Computed properties of TaTiGeSi3 (C2)

This crystal was derived from HfTiGeSi3 (C2; itself made from TiSi2 by substitution) by replacing Hf by Ta.

How was it computed?
VASP relaxed the cell in PBE, with PBE PAW potentials (Si, Ti_sv, Ge_d, Ta_pv), a 500 eV cutoff, Gaussian smearing of 0.1 eV. A copy was also relaxed with the machine-learned potential PET-MAD-S 1.6.

Computing times, on virtual CPUs of a shared server
Method | k-points | One run
PBE (VASP) | 10×10×9 | not given
r2SCAN (GPAW) | 10×10×9 | 5.7 min on 8 CPUs
PET-MAD-S 1.6 | n/a | under 1 s on 1 CPU
One run is the wall time to compute the 6-atom cell from scratch, at fixed geometry with those k-points, plus any analysis of its bands, orbitals and charges, which differs between methods.

The density of states is a broadened average over interpolated bands, and can be 20% or more from the value at the Fermi level itself.

What does the calculation predict?
Method | Formation energy (eV/atom) | Volume per atom (Å³) | Bulk modulus (GPa) | Density of states at E_F (states/eV per atom)
PBE | −0.442 | 14.87 | n/a | 0.27
PET-MAD-S 1.6 | −0.448 | 14.52 | 147 | n/a

It has no band gap in PBE, and the states at the Fermi level are mainly Ti d and Ta d.

What is known of its stability?
At 0 K, PET-MAD-S 1.6 finds no imaginary vibration in a supercell of 48 atoms.

Where are the atoms?
The crystal is monoclinic (C2). Its primitive cell in extended XYZ format, in Å:
6
Lattice="2.4325 -4.211 0.0017 2.4325 4.211 0.0017 -2.4295 0 4.3531" pbc="T T T"
Si 2.432 -2.863 0.002
Si 2.432 2.838 0.002
Si 1.218 0.799 2.178
Ti 1.218 -2.113 2.178
Ge 1.218 3.427 2.178
Ta 2.432 0.017 0.002